Relaxed structures: Li2Ba2PSb

Films of Li2Ba2PSb with (11-20) faces were cut to different thicknesses. Each has the bulk's composition, and bare surfaces. The in-plane lattice was held at the bulk's, and all atoms relaxed.

Li2Ba2PSb (P-6m2), relaxed in PBEsol (GPAW):
{"group": "P-6m2", "cell": {"a": 4.694, "c": 8.771}, "sites": [["Ba", "2h", "1/3", "2/3", 0.2364], ["Li", "1b", 0, 0, 0.5], ["Li", "1e", "2/3", "1/3", 0], ["P", "1a", 0, 0, 0], ["Sb", "1f", "2/3", "1/3", 0.5]]}

The (11-20) surface of Li2Ba2PSb (P-6m2), 4.7 Å film, relaxed in HSE06 (VASP):
12
Lattice="8.9285 0 0 0 8.1488 0 0 0 15.3408" pbc="T T F"
Li 0 3.309 6.384
Li 4.464 1.824 6.476
Ba 2.114 6.926 6.544
Ba 6.814 6.926 6.544
Sb 4.464 4.386 6.657
P 0 1.074 7.323
P 0 5.149 8.017
Sb 4.464 0.312 8.684
Ba 2.114 2.852 8.797
Ba 6.814 2.852 8.797
Li 4.464 5.899 8.864
Li 0 7.383 8.957

The (11-20) surface of Li2Ba2PSb (P-6m2), 4.7 Å film, relaxed in PBEsol (GPAW):
12
Lattice="8.7707 0 0 0 8.131 0 0 0 15.3408" pbc="T T F"
Li 0 3.323 6.341
Li 4.385 1.802 6.425
Ba 2.082 6.909 6.536
Ba 6.688 6.909 6.536
Sb 4.385 4.369 6.678
P 0 1.082 7.314
P 0 5.148 8.026
Sb 4.385 0.303 8.662
Ba 2.082 2.843 8.805
Ba 6.688 2.843 8.805
Li 4.385 5.867 8.916
Li 0 7.388 9

The (11-20) surface of Li2Ba2PSb (P-6m2), 4.7 Å film, relaxed in r2SCAN (VASP):
12
Lattice="8.967 0 0 0 8.1737 0 0 0 15.3408" pbc="T T F"
Li 0 3.316 6.377
Li 4.483 1.835 6.468
Ba 2.122 6.945 6.53
Ba 6.845 6.945 6.53
Sb 4.483 4.4 6.662
P 0 1.079 7.329
P 0 5.166 8.011
Sb 4.483 0.313 8.679
Ba 2.122 2.858 8.811
Ba 6.845 2.858 8.811
Li 4.483 5.922 8.873
Li 0 7.403 8.964

The (11-20) surface of Li2Ba2PSb (P-6m2), 7.0 Å film, relaxed in HSE06 (VASP):
18
Lattice="8.9285 0 0 0 8.1488 0 0 0 17.6816" pbc="T T F"
Li 0 2.86 5.365
Sb 4.464 4.418 6.302
Li 4.464 1.864 6.627
Ba 2.09 6.888 6.631
Ba 6.839 6.888 6.631
P 0 1.099 6.748
Li 0 0.006 8.841
Sb 4.464 0.184 8.841
Ba 1.932 2.929 8.841
Ba 6.996 2.929 8.841
Li 4.464 5.46 8.841
P 0 5.648 8.841
P 0 1.099 10.934
Li 4.464 1.864 11.055
Ba 2.09 6.888 11.05
Ba 6.839 6.888 11.05
Sb 4.464 4.418 11.379
Li 0 2.86 12.317

The (11-20) surface of Li2Ba2PSb (P-6m2), 7.0 Å film, relaxed in PBEsol (GPAW):
18
Lattice="8.7707 0 0 0 8.131 0 0 0 17.6816" pbc="T T F"
Li 0 3.023 5.525
Sb 4.385 4.384 6.321
Li 4.385 1.812 6.579
Ba 2.052 6.855 6.63
Ba 6.719 6.855 6.63
P 0 1.102 6.747
Li 0 0.003 8.841
Sb 4.385 0.154 8.841
Ba 1.922 2.891 8.841
Ba 6.848 2.891 8.841
Li 4.385 5.438 8.841
P 0 5.609 8.841
P 0 1.102 10.934
Li 4.385 1.812 11.102
Ba 2.052 6.855 11.052
Ba 6.719 6.855 11.052
Sb 4.385 4.384 11.36
Li 0 3.023 12.156

The (11-20) surface of Li2Ba2PSb (P-6m2), 7.0 Å film, relaxed in r2SCAN (VASP):
18
Lattice="8.967 0 0 0 8.1737 0 0 0 17.6816" pbc="T T F"
Li 0 2.872 5.336
Sb 4.483 4.424 6.309
Li 4.483 1.862 6.635
Ba 2.097 6.906 6.618
Ba 6.87 6.906 6.618
P 0 1.111 6.743
Li 0 0.016 8.841
Sb 4.483 0.175 8.841
Ba 1.936 2.94 8.841
Ba 7.031 2.94 8.841
Li 4.483 5.484 8.841
P 0 5.672 8.841
P 0 1.111 10.939
Li 4.483 1.862 11.047
Ba 2.097 6.906 11.064
Ba 6.87 6.906 11.064
Sb 4.483 4.424 11.372
Li 0 2.872 12.345

The (11-20) surface of Li2Ba2PSb (P-6m2), 9.4 Å film, relaxed in HSE06 (VASP):
24
Lattice="8.9285 0 0 0 8.1488 0 0 0 20.0224" pbc="T T F"
Li 0 2.742 5.298
Sb 4.464 4.361 6.339
Li 4.464 1.762 6.453
Ba 2.061 6.825 6.714
Ba 6.867 6.825 6.714
P 0 1.073 6.808
Ba 2.033 2.881 8.638
Ba 6.895 2.881 8.638
Sb 4.464 0.16 8.703
P 0 5.614 8.902
Li 4.464 5.551 8.904
Li 0 0.069 9.026
Li 0 4.143 10.996
P 0 1.54 11.12
Li 4.464 1.477 11.118
Sb 4.464 4.234 11.319
Ba 2.033 6.955 11.384
Ba 6.895 6.955 11.384
P 0 5.147 13.214
Ba 2.061 2.751 13.308
Ba 6.867 2.751 13.308
Li 4.464 5.836 13.569
Sb 4.464 0.286 13.683
Li 0 6.816 14.724

The (11-20) surface of Li2Ba2PSb (P-6m2), 9.4 Å film, relaxed in PBEsol (GPAW):
24
Lattice="8.7707 0 0 0 8.131 0 0 0 20.0224" pbc="T T F"
Li 0 2.939 5.506
Li 4.385 1.716 6.392
Sb 4.385 4.332 6.371
Ba 2.019 6.801 6.699
Ba 6.751 6.801 6.699
P 0 1.082 6.838
Sb 4.385 0.135 8.693
Ba 2.022 2.852 8.656
Ba 6.749 2.852 8.656
Li 4.385 5.519 8.918
P 0 5.569 8.868
Li 0 0.056 9.043
Li 0 4.122 10.979
Li 4.385 1.454 11.104
P 0 1.503 11.154
Sb 4.385 4.201 11.329
Ba 2.022 6.918 11.367
Ba 6.749 6.918 11.367
P 0 5.147 13.185
Ba 2.019 2.736 13.323
Ba 6.751 2.736 13.323
Li 4.385 5.781 13.631
Sb 4.385 0.266 13.652
Li 0 7.004 14.516

The (11-20) surface of Li2Ba2PSb (P-6m2), 9.4 Å film, relaxed in r2SCAN (VASP):
24
Lattice="8.967 0 0 0 8.1737 0 0 0 20.0224" pbc="T T F"
Li 0 2.725 5.266
Sb 4.483 4.369 6.333
Li 4.483 1.753 6.416
Ba 2.064 6.846 6.701
Ba 6.903 6.846 6.701
P 0 1.084 6.811
Ba 2.045 2.896 8.631
Ba 6.922 2.896 8.631
Sb 4.483 0.159 8.695
P 0 5.643 8.907
Li 4.483 5.566 8.901
Li 0 0.083 9.033
Li 0 4.17 10.989
Li 4.483 1.48 11.122
P 0 1.556 11.116
Sb 4.483 4.246 11.328
Ba 2.045 6.983 11.391
Ba 6.922 6.983 11.391
P 0 5.171 13.211
Ba 2.064 2.759 13.322
Ba 6.903 2.759 13.322
Li 4.483 5.84 13.606
Sb 4.483 0.283 13.689
Li 0 6.812 14.756
